Relaxed structures: HfZrTiN3

In HfZrTiN3, every Ti atom was replaced by V or Cr. Each began in the structure of HfZrTiN3, and the atoms and the lattice relaxed within its symmetry.

HfZrCrN3 (I4mm), spin-polarized, relaxed in PBEsol (VASP):
{"group": "I4mm", "cell": {"a": 3.144, "c": 13.165}, "sites": [["Cr", "2a", 0, 0, 0.0012], ["Hf", "2a", 0, 0, 0.3415], ["N", "2a", 0, 0, 0.1648], ["N", "2a", 0, 0, 0.4979], ["N", "2a", 0, 0, 0.8378], ["Zr", "2a", 0, 0, 0.6568]]}

HfZrCrN3 (I4mm), held on the lattice of HfZrTiN3, spin-polarized, relaxed in PBEsol (VASP):
{"group": "I4mm", "cell": {"a": 3.141, "c": 13.317}, "sites": [["Cr", "2a", 0, 0, 0.0013], ["Hf", "2a", 0, 0, 0.3425], ["N", "2a", 0, 0, 0.1652], ["N", "2a", 0, 0, 0.4978], ["N", "2a", 0, 0, 0.8375], ["Zr", "2a", 0, 0, 0.6557]]}
